Relaxed structures: NbIrRhPt

In NbIrRhPt, every Rh atom was replaced by Cu or Ag. Each began in the structure of NbIrRhPt, and the atoms and the lattice relaxed within its symmetry.

NbIrRhPt (Pmmm), relaxed in vdW-DF3-opt2 (Quantum ESPRESSO):
{"group": "Pmmm", "cell": {"a": 3.847, "b": 3.934, "c": 3.955}, "sites": [["Ir", "1f", 0.5, 0.5, 0], ["Nb", "1a", 0, 0, 0], ["Pt", "1g", 0, 0.5, 0.5], ["Rh", "1d", 0.5, 0, 0.5]]}

NbIrRhPt (Pmmm), relaxed in r2SCAN (our DFT code):
{"group": "Pmmm", "cell": {"a": 3.841, "b": 3.932, "c": 3.957}, "sites": [["Ir", "1f", 0.5, 0.5, 0], ["Nb", "1a", 0, 0, 0], ["Pt", "1g", 0, 0.5, 0.5], ["Rh", "1d", 0.5, 0, 0.5]]}

NbIrRhPt (Pmmm), relaxed in HSE03 (our DFT code):
{"group": "Pmmm", "cell": {"a": 3.822, "b": 3.919, "c": 3.94}, "sites": [["Ir", "1f", 0.5, 0.5, 0], ["Nb", "1a", 0, 0, 0], ["Pt", "1g", 0, 0.5, 0.5], ["Rh", "1d", 0.5, 0, 0.5]]}

NbIrRhPt (Pmmm), relaxed in HSE06 (our DFT code):
{"group": "Pmmm", "cell": {"a": 3.819, "b": 3.917, "c": 3.937}, "sites": [["Ir", "1f", 0.5, 0.5, 0], ["Nb", "1a", 0, 0, 0], ["Pt", "1g", 0, 0.5, 0.5], ["Rh", "1d", 0.5, 0, 0.5]]}

NbIrCuPt (Pmmm), relaxed in vdW-DF3-opt2 (Quantum ESPRESSO):
{"group": "Pmmm", "cell": {"a": 3.74, "b": 3.865, "c": 4.054}, "sites": [["Cu", "1g", 0, 0.5, 0.5], ["Ir", "1f", 0.5, 0.5, 0], ["Nb", "1a", 0, 0, 0], ["Pt", "1d", 0.5, 0, 0.5]]}

NbIrCuPt (Pmmm), relaxed in r2SCAN (our DFT code):
{"group": "Pmmm", "cell": {"a": 3.731, "b": 3.874, "c": 4.058}, "sites": [["Cu", "1g", 0, 0.5, 0.5], ["Ir", "1f", 0.5, 0.5, 0], ["Nb", "1a", 0, 0, 0], ["Pt", "1d", 0.5, 0, 0.5]]}

NbIrCuPt (Pmmm), relaxed in HSE03 (our DFT code):
{"group": "Pmmm", "cell": {"a": 3.712, "b": 3.877, "c": 4.057}, "sites": [["Cu", "1g", 0, 0.5, 0.5], ["Ir", "1f", 0.5, 0.5, 0], ["Nb", "1a", 0, 0, 0], ["Pt", "1d", 0.5, 0, 0.5]]}

NbIrCuPt (Pmmm), relaxed in HSE06 (our DFT code):
{"group": "Pmmm", "cell": {"a": 3.707, "b": 3.881, "c": 4.051}, "sites": [["Cu", "1g", 0, 0.5, 0.5], ["Ir", "1f", 0.5, 0.5, 0], ["Nb", "1a", 0, 0, 0], ["Pt", "1d", 0.5, 0, 0.5]]}

NbIrAgPt (Pmmm), unstable to distortion according to a learned potential, relaxed in vdW-DF3-opt2 (Quantum ESPRESSO):
{"group": "Pmmm", "cell": {"a": 3.814, "b": 3.962, "c": 4.182}, "sites": [["Ag", "1g", 0, 0.5, 0.5], ["Ir", "1f", 0.5, 0.5, 0], ["Nb", "1a", 0, 0, 0], ["Pt", "1d", 0.5, 0, 0.5]]}

NbIrAgPt (Pmmm), unstable to distortion according to a learned potential, relaxed in r2SCAN (our DFT code):
{"group": "Pmmm", "cell": {"a": 3.806, "b": 3.972, "c": 4.185}, "sites": [["Ag", "1g", 0, 0.5, 0.5], ["Ir", "1f", 0.5, 0.5, 0], ["Nb", "1a", 0, 0, 0], ["Pt", "1d", 0.5, 0, 0.5]]}

NbIrAgPt (Pmmm), unstable to distortion according to a learned potential, relaxed in HSE03 (our DFT code):
{"group": "Pmmm", "cell": {"a": 3.791, "b": 3.938, "c": 4.207}, "sites": [["Ag", "1g", 0, 0.5, 0.5], ["Ir", "1f", 0.5, 0.5, 0], ["Nb", "1a", 0, 0, 0], ["Pt", "1d", 0.5, 0, 0.5]]}

NbIrAgPt (Pmmm), unstable to distortion according to a learned potential, relaxed in HSE06 (our DFT code):
{"group": "Pmmm", "cell": {"a": 3.785, "b": 3.95, "c": 4.19}, "sites": [["Ag", "1g", 0, 0.5, 0.5], ["Ir", "1f", 0.5, 0.5, 0], ["Nb", "1a", 0, 0, 0], ["Pt", "1d", 0.5, 0, 0.5]]}

NbIrAgPt (Pmmm), held on the lattice of NbIrRhPt, relaxed in PBEsol (our DFT code):
{"group": "Pmmm", "cell": {"a": 3.825, "b": 3.912, "c": 3.933}, "sites": [["Ag", "1d", 0.5, 0, 0.5], ["Ir", "1f", 0.5, 0.5, 0], ["Nb", "1a", 0, 0, 0], ["Pt", "1g", 0, 0.5, 0.5]]}

NbIrAgPt (Pmmm), held on the lattice of NbIrRhPt, relaxed in vdW-DF3-opt2 (Quantum ESPRESSO):
{"group": "Pmmm", "cell": {"a": 3.847, "b": 3.934, "c": 3.955}, "sites": [["Ag", "1d", 0.5, 0, 0.5], ["Ir", "1f", 0.5, 0.5, 0], ["Nb", "1a", 0, 0, 0], ["Pt", "1g", 0, 0.5, 0.5]]}

NbIrAgPt (Pmmm), held on the lattice of NbIrRhPt, relaxed in r2SCAN (our DFT code):
{"group": "Pmmm", "cell": {"a": 3.841, "b": 3.932, "c": 3.957}, "sites": [["Ag", "1d", 0.5, 0, 0.5], ["Ir", "1f", 0.5, 0.5, 0], ["Nb", "1a", 0, 0, 0], ["Pt", "1g", 0, 0.5, 0.5]]}

NbIrAgPt (Pmmm), held on the lattice of NbIrRhPt, relaxed in HSE03 (our DFT code):
{"group": "Pmmm", "cell": {"a": 3.822, "b": 3.919, "c": 3.94}, "sites": [["Ag", "1d", 0.5, 0, 0.5], ["Ir", "1f", 0.5, 0.5, 0], ["Nb", "1a", 0, 0, 0], ["Pt", "1g", 0, 0.5, 0.5]]}

NbIrAgPt (Pmmm), held on the lattice of NbIrRhPt, relaxed in HSE06 (our DFT code):
{"group": "Pmmm", "cell": {"a": 3.819, "b": 3.917, "c": 3.937}, "sites": [["Ag", "1d", 0.5, 0, 0.5], ["Ir", "1f", 0.5, 0.5, 0], ["Nb", "1a", 0, 0, 0], ["Pt", "1g", 0, 0.5, 0.5]]}
